Crystal record: VTaMoMn (P42/mmc)

This crystal was built from VWMoMn (F-43m) by rearranging the V and W atoms into a pattern of space group P42/mmc, then replacing W by Ta.

How was it computed?
We optimised the atoms and lattice with plane-wave PBEsol in GPAW, keeping the symmetry. For comparison we relaxed it with the machine-learned potential SevenNet-l3i5 and r2SCAN (VASP).

Computing times, on virtual CPUs of a shared AMD EPYC server
Method | k-points | One run
PBEsol (GPAW) | 9×9×6 | 2.6 min on 6 CPUs
r2SCAN (VASP) | 9×9×6 | not given
OFR2 (VASP) | 9×9×6 | not given
SevenNet-l3i5 | n/a | under 1 s on 1 CPU
PBEsol+DMFT (w2dynamics) | 10×10×8 | not given
One run is the wall time to compute the 8-atom cell from scratch, at fixed geometry with those k-points, plus any analysis of its bands, orbitals and charges, which differs between methods. DMFT's k-points and times are for primitive cells, which can have fewer atoms, and one run covers its bands and all the iterations of its loop.

The properties listed below are for a state with no moment on Mn. The formation energy's elemental references include antiferromagnetic fcc Mn. The density of states is a broadened average over interpolated bands, and can be 20% or more from the value at the Fermi level itself. A review of the runs doubts the density of states, volume per atom and formation energy from r2SCAN (VASP), as a missing or small moment may come from starting with too little spin, or none.

What does the calculation predict?
Method | Formation energy (eV/atom) | Volume per atom (Å³) | Bulk modulus (GPa) | Density of states at E_F (states/eV per atom)
PBEsol | −0.131 | 14.09 | n/a | 0.67
SevenNet-l3i5 | −0.106 | 14.63 | 218 | n/a
r2SCAN | −0.027 | 14.35 | n/a | 0.68

It has no band gap in PBEsol, and the states at the Fermi level are mainly Mn d and Mo d. Dynamical mean-field theory (PBEsol+DMFT in w2dynamics; U = 6 eV and J = 0.76 eV on Mn d; U = 3.2 eV and J = 0.53 eV on Mo d; U = 4.9 eV and J = 0.64 eV on V d) describes the paramagnet at 600 K. Such results depend on U and J. The paramagnet is a Fermi liquid. It has a mass enhancement of 1.3 and no large unscreened d moment.

What is known of its stability?
At 0 K, SevenNet-l3i5 finds no imaginary vibration in a supercell of 64 atoms.

Where are the atoms?
The crystal is tetragonal (P42/mmc). Its primitive cell in POSCAR format:
VTaMoMn
1.0
0 4.296 0
0 0 4.296
6.1086 0 0
V Ta Mn Mo
2 2 2 2
Direct
0 0 0
0 0 0.5
0.5 0.5 0.5
0.5 0.5 0
0.5 0 0.25
0 0.5 0.75
0.5 0 0.75
0 0.5 0.25